Trigonal CdZn2STe2 from first principles

The starting structure is that of ZnTe (F-43m), with 1/3 of the Zn replaced by Cd and 1/3 of the Te replaced by S in one ordered arrangement.

Our DFT code relaxed the cell in HSE06, with our DFT code's soft PAW datasets, plane waves to 420 eV, Gaussian smearing of 0.02 eV. That geometry also served for r2SCAN+SOC (our DFT code). A copy was also relaxed with r2SCAN (our DFT code).

Computing times, on virtual CPUs of a shared AMD EPYC server
Method | k-points | One run
HSE06 (our DFT code) | 7×7×3 | 63 s on 2 CPUs
HSE06 (VASP) | 4×4×2 | not given
r2SCAN (our DFT code) | 7×7×3 | 40 s on 1 CPU
mBEEF (VASP) | 7×7×3 | not given
r2SCAN+SOC (our DFT code) | 7×7×3 | 58 s on 1 CPU
HSE12 (VASP) | 4×4×2 | not given
One run is the wall time to compute the 6-atom cell from scratch, at fixed geometry with those k-points, plus any analysis of its bands, orbitals and charges, which differs between methods. Semilocal runs correct the energies, forces and stresses of HSE06 (VASP) and HSE12 (VASP) for a coarse k-mesh, and a single run's time leaves them out.

The formation energy's elemental references include the S8 molecule.

The crystal is trigonal (P3m1). Its primitive cell in POSCAR format:
CdZn2STe2
1.0
2.1453 -3.7158 0
2.1453 3.7158 0
0 0 10.4517
S Zn Cd Te
1 2 1 2
Direct
0 0 0.7391
0 0 0.5149
0.3333 0.6667 0.1726
0.6667 0.3333 0.8129
0.3333 0.6667 0.4262
0.6667 0.3333 0.0843

Cd has 3 S at 2.59 and 1 Te at 2.84 Å.

Property | Method and value
Band gap (eV) | HSE06 gives 1.56, r2SCAN gives 1.14, r2SCAN+SOC gives 0.85
Formation energy (eV/atom) | HSE06 gives −0.679, r2SCAN gives −0.659
Volume per atom (Å³) | HSE06 gives 27.77, r2SCAN gives 27.45
Harmonic-mean electron mass (m_e) | r2SCAN gives 0.138, r2SCAN+SOC gives 0.129
Harmonic-mean hole mass (m_e) | r2SCAN gives 0.25, r2SCAN+SOC gives 0.21

In HSE06 the gap is direct; the valence edge is mainly Te p; the conduction edge is mainly Cd s, S s and Te s. LDA in the program VASP disagrees on the band gap, giving 0.45 eV. PBEsol in our DFT code disagrees on the formation energy, giving −0.489 eV/atom.

At 0 K, PBEsol in our DFT code finds no imaginary vibration at the zone centre.